Relaxed structures: TiNi3As4

In TiNi3As4, one Ti atom in 4 was replaced by Hf or Ta. All runs used one cell of 32 atoms, in which the atoms and the lattice relaxed.

TiNi3As4 (P-3m1), relaxed in PBEsol (VASP):
{"group": "P-3m1", "cell": {"a": 3.559, "c": 10.606}, "sites": [["As", "2d", "1/3", "2/3", 0.1188], ["As", "2d", "1/3", "2/3", 0.6481], ["Ni", "1a", 0, 0, 0], ["Ni", "2c", 0, 0, 0.2373], ["Ti", "1b", 0, 0, 0.5]]}

Hf substituting for Ti in TiNi3As4 (P-3m1), 1 in 4, relaxed in PBEsol (VASP):
{"group": "P-3m1", "cell": {"a": 7.138, "c": 10.662}, "sites": [["As", "2d", "1/3", "2/3", 0.117], ["As", "2d", "1/3", "2/3", 0.6485], ["As", "6i", 0.1667, 0.3333, 0.8819], ["As", "6i", 0.17, 0.34, 0.348], ["Hf", "1b", 0, 0, 0.5], ["Ni", "1a", 0, 0, 0], ["Ni", "2c", 0, 0, 0.2359], ["Ni", "3e", 0, 0.5, 0], ["Ni", "6i", 0.0012, 0.5006, 0.7647], ["Ti", "3f", 0, 0.5, 0.5]]}

Ta substituting for Ti in TiNi3As4 (P-3m1), 1 in 4, relaxed in PBEsol (VASP):
{"group": "P-3m1", "cell": {"a": 7.113, "c": 10.655}, "sites": [["As", "2d", "1/3", "2/3", 0.1179], ["As", "2d", "1/3", "2/3", 0.6477], ["As", "6i", 0.1669, 0.3337, 0.8818], ["As", "6i", 0.168, 0.3359, 0.3503], ["Ni", "1a", 0, 0, 0], ["Ni", "2c", 0, 0, 0.2358], ["Ni", "3e", 0, 0.5, 0], ["Ni", "6i", 0.002, 0.501, 0.7633], ["Ta", "1b", 0, 0, 0.5], ["Ti", "3f", 0, 0.5, 0.5]]}
